Crystal record: Cs2V2Br5Cl (Amm2)

Cs2V2Br5Cl was built from RbVBr3 (P63/mmc) by replacing 16.7% of the Br by Cl in an ordered pattern, then replacing Rb by Cs.

How was it computed?
The geometry is from HSE06 (our DFT code, 420 eV cutoff) under symmetry constraints. Single-point runs followed with PBEsol+SOC (VASP). Values from r2SCAN (our DFT code) follow a separate relaxation.

Computing times, on virtual CPUs of a shared AMD EPYC server
Method | k-points | One run
HSE06 (our DFT code) | 3×3×3 | 1.7 min on 2 CPUs
r2SCAN (our DFT code) | 4×4×4 | 2.8 min on 1 CPU
PBEsol+SOC (VASP) | 4×4×4 | not given
r2SCAN+rVV10 (our DFT code) | 4×4×4 | 1.8 min on 1 CPU
HISS (our DFT code) | 3×3×3 | 2.6 min on 2 CPUs
PBEsol+DMFT (w2dynamics) | 6×6×6 | not given
One run is the wall time to compute the 10-atom cell from scratch, at fixed geometry with those k-points, plus any analysis of its bands, orbitals and charges, which differs between methods. Semilocal runs correct the energies, forces and stresses of HSE06 (our DFT code) and HISS (our DFT code) for a coarse k-mesh, and a single run's time leaves them out. DMFT's k-points and times are for primitive cells, which can have fewer atoms, and one run covers its bands and all the iterations of its loop.

The formation energy's elemental references include the Br2 molecule. The HSE06 k-mesh is coarse, which can put its gap about 0.05 eV off. Bulk Cs2V2Br5Cl was computed with parallel spins. At its relaxed geometry under PBEsol, the lower of two antiparallel starts ends about 175 meV per magnetic atom lower, so the moment, gap and stability given are not the ground state's.

Where are the atoms?
The crystal is orthorhombic (Amm2). Its primitive cell in fractional coordinates:
a, b, c = 7.674, 7.671, 6.504 Å; α, β, γ = 90°, 90°, 120.01°
V 0.9982 0.9963 0.5021
V 0.9982 0.9963 0.9979
Cl 0.8551 0.7103 0.75
Br 0.1551 0.3101 0.25
Br 0.1529 0.8364 0.25
Br 0.8425 0.1589 0.75
Br 0.3163 0.1589 0.75
Br 0.6835 0.8364 0.25
Cs 0.3333 0.6667 0.75
Cs 0.6648 0.3297 0.25

What is known of its stability?
At 0 K, HSE06 finds no imaginary vibration at the zone centre, though PBEsol in our DFT code finds almost no stiffness against one strain.

What does the calculation predict?
Property | HSE06 | r2SCAN | PBEsol+SOC
Band gap (eV) | 3.41 | 1.71 | 0.46
Formation energy (eV/atom) | −1.839 | −1.794 | n/a
Spin moment per atom (μB) | 0.60 | 0.60 | 0.60
Volume per atom (Å³) | 33.15 | 32.04 | n/a
Highest TO phonon at Γ (cm⁻¹) | 284 | 287 | n/a

The hybrid HISS in our DFT code disagrees on the band gap, giving 4.66 eV. Dynamical mean-field theory (PBEsol+DMFT in w2dynamics; U = 5.8 eV and J = 0.64 eV on V d; a static U of 3 eV on Br p and 4 eV on Cl p) describes the paramagnet at 600 K. Such results depend on U and J, and a gap is typically 0.6 eV off. The paramagnet is an insulator, whose states are 88% V d just below the gap and 85% just above. It has a gap of about 3.0 eV and unscreened d moments of up to 3.0 μB.